Relaxed structures: Zr2TiSe3Te3

In Zr2TiSe3Te3, every Ti atom was replaced by V, Mo or Sn. Each began in the structure of Zr2TiSe3Te3, and the atoms and the lattice relaxed within its symmetry.

Zr2TiSe3Te3 (P3m1), relaxed in rVV10 (our DFT code):
{"group": "P3m1", "cell": {"a": 3.845, "c": 19.391}, "sites": [["Se", "1b", "1/3", "2/3", 0.0806], ["Se", "1b", "1/3", "2/3", 0.4195], ["Se", "1c", "2/3", "1/3", 0.9164], ["Te", "1b", "1/3", "2/3", 0.7567], ["Te", "1c", "2/3", "1/3", 0.2408], ["Te", "1c", "2/3", "1/3", 0.5794], ["Ti", "1a", 0, 0, 0.6682], ["Zr", "1a", 0, 0, 0.34], ["Zr", "1a", 0, 0, 0.9986]]}

Zr2TiSe3Te3 (P3m1), relaxed in LDA (CP2K):
{"group": "P3m1", "cell": {"a": 3.719, "c": 18.796}, "sites": [["Se", "1b", "1/3", "2/3", 0.0821], ["Se", "1b", "1/3", "2/3", 0.4216], ["Se", "1c", "2/3", "1/3", 0.9142], ["Te", "1b", "1/3", "2/3", 0.7584], ["Te", "1c", "2/3", "1/3", 0.239], ["Te", "1c", "2/3", "1/3", 0.578], ["Ti", "1a", 0, 0, 0.6683], ["Zr", "1a", 0, 0, 0.34], ["Zr", "1a", 0, 0, 0.9982]]}

Zr2VSe3Te3 (P3m1), spin-polarized, unstable to distortion according to a learned potential, relaxed in rVV10 (our DFT code):
{"group": "P3m1", "cell": {"a": 3.82, "c": 19.281}, "sites": [["Se", "1b", "1/3", "2/3", 0.0803], ["Se", "1b", "1/3", "2/3", 0.422], ["Se", "1c", "2/3", "1/3", 0.9139], ["Te", "1b", "1/3", "2/3", 0.7543], ["Te", "1c", "2/3", "1/3", 0.241], ["Te", "1c", "2/3", "1/3", 0.582], ["V", "1a", 0, 0, 0.6682], ["Zr", "1a", 0, 0, 0.3413], ["Zr", "1a", 0, 0, 0.9972]]}

Zr2VSe3Te3 (P3m1), spin-polarized, unstable to distortion according to a learned potential, relaxed in r2SCAN+rVV10 (our DFT code):
{"group": "P3m1", "cell": {"a": 3.788, "c": 19.352}, "sites": [["Se", "1b", "1/3", "2/3", 0.0788], ["Se", "1b", "1/3", "2/3", 0.4197], ["Se", "1c", "2/3", "1/3", 0.9164], ["Te", "1b", "1/3", "2/3", 0.7529], ["Te", "1c", "2/3", "1/3", 0.2428], ["Te", "1c", "2/3", "1/3", 0.5829], ["V", "1a", 0, 0, 0.668], ["Zr", "1a", 0, 0, 0.3411], ["Zr", "1a", 0, 0, 0.9975]]}

Zr2MoSe3Te3 (P3m1), unstable to distortion according to a learned potential, relaxed in rVV10 (our DFT code):
{"group": "P3m1", "cell": {"a": 3.778, "c": 19.513}, "sites": [["Mo", "1a", 0, 0, 0.6681], ["Se", "1b", "1/3", "2/3", 0.0808], ["Se", "1b", "1/3", "2/3", 0.4218], ["Se", "1c", "2/3", "1/3", 0.9143], ["Te", "1b", "1/3", "2/3", 0.7584], ["Te", "1c", "2/3", "1/3", 0.2404], ["Te", "1c", "2/3", "1/3", 0.5779], ["Zr", "1a", 0, 0, 0.3404], ["Zr", "1a", 0, 0, 0.9979]]}

Zr2MoSe3Te3 (P3m1), unstable to distortion according to a learned potential, relaxed in r2SCAN+rVV10 (our DFT code):
{"group": "P3m1", "cell": {"a": 3.739, "c": 19.49}, "sites": [["Mo", "1a", 0, 0, 0.6678], ["Se", "1b", "1/3", "2/3", 0.0797], ["Se", "1b", "1/3", "2/3", 0.4204], ["Se", "1c", "2/3", "1/3", 0.9158], ["Te", "1b", "1/3", "2/3", 0.7564], ["Te", "1c", "2/3", "1/3", 0.2421], ["Te", "1c", "2/3", "1/3", 0.5793], ["Zr", "1a", 0, 0, 0.3404], ["Zr", "1a", 0, 0, 0.998]]}

Zr2SnSe3Te3 (P3m1), relaxed in rVV10 (our DFT code):
{"group": "P3m1", "cell": {"a": 3.956, "c": 19.646}, "sites": [["Se", "1b", "1/3", "2/3", 0.0819], ["Se", "1b", "1/3", "2/3", 0.4109], ["Se", "1c", "2/3", "1/3", 0.925], ["Sn", "1a", 0, 0, 0.668], ["Te", "1b", "1/3", "2/3", 0.7644], ["Te", "1c", "2/3", "1/3", 0.2396], ["Te", "1c", "2/3", "1/3", 0.5714], ["Zr", "1a", 0, 0, 0.0036], ["Zr", "1a", 0, 0, 0.3352]]}

Zr2SnSe3Te3 (P3m1), relaxed in r2SCAN+rVV10 (our DFT code):
{"group": "P3m1", "cell": {"a": 3.92, "c": 19.597}, "sites": [["Se", "1b", "1/3", "2/3", 0.08], ["Se", "1b", "1/3", "2/3", 0.4103], ["Se", "1c", "2/3", "1/3", 0.9257], ["Sn", "1a", 0, 0, 0.6678], ["Te", "1b", "1/3", "2/3", 0.7606], ["Te", "1c", "2/3", "1/3", 0.2418], ["Te", "1c", "2/3", "1/3", 0.5749], ["Zr", "1a", 0, 0, 0.003], ["Zr", "1a", 0, 0, 0.3358]]}

Zr2SnSe3Te3 (P3m1), relaxed in LDA (CP2K):
{"group": "P3m1", "cell": {"a": 3.838, "c": 19.106}, "sites": [["Se", "1b", "1/3", "2/3", 0.0826], ["Se", "1b", "1/3", "2/3", 0.4125], ["Se", "1c", "2/3", "1/3", 0.9233], ["Sn", "1a", 0, 0, 0.668], ["Te", "1b", "1/3", "2/3", 0.7639], ["Te", "1c", "2/3", "1/3", 0.2389], ["Te", "1c", "2/3", "1/3", 0.572], ["Zr", "1a", 0, 0, 0.0032], ["Zr", "1a", 0, 0, 0.3356]]}

Zr2SnSe3Te3 (P3m1), held on the lattice of Zr2TiSe3Te3, relaxed in rVV10 (our DFT code):
{"group": "P3m1", "cell": {"a": 3.845, "c": 19.391}, "sites": [["Se", "1b", "1/3", "2/3", 0.0852], ["Se", "1b", "1/3", "2/3", 0.4142], ["Se", "1c", "2/3", "1/3", 0.9218], ["Sn", "1a", 0, 0, 0.668], ["Te", "1b", "1/3", "2/3", 0.7679], ["Te", "1c", "2/3", "1/3", 0.2365], ["Te", "1c", "2/3", "1/3", 0.5678], ["Zr", "1a", 0, 0, 0.0037], ["Zr", "1a", 0, 0, 0.3348]]}

Zr2SnSe3Te3 (P3m1), held on the lattice of Zr2TiSe3Te3, relaxed in r2SCAN+rVV10 (our DFT code):
{"group": "P3m1", "cell": {"a": 3.813, "c": 19.4}, "sites": [["Se", "1b", "1/3", "2/3", 0.0828], ["Se", "1b", "1/3", "2/3", 0.4139], ["Se", "1c", "2/3", "1/3", 0.9222], ["Sn", "1a", 0, 0, 0.6679], ["Te", "1b", "1/3", "2/3", 0.7634], ["Te", "1c", "2/3", "1/3", 0.239], ["Te", "1c", "2/3", "1/3", 0.5723], ["Zr", "1a", 0, 0, 0.0027], ["Zr", "1a", 0, 0, 0.3359]]}
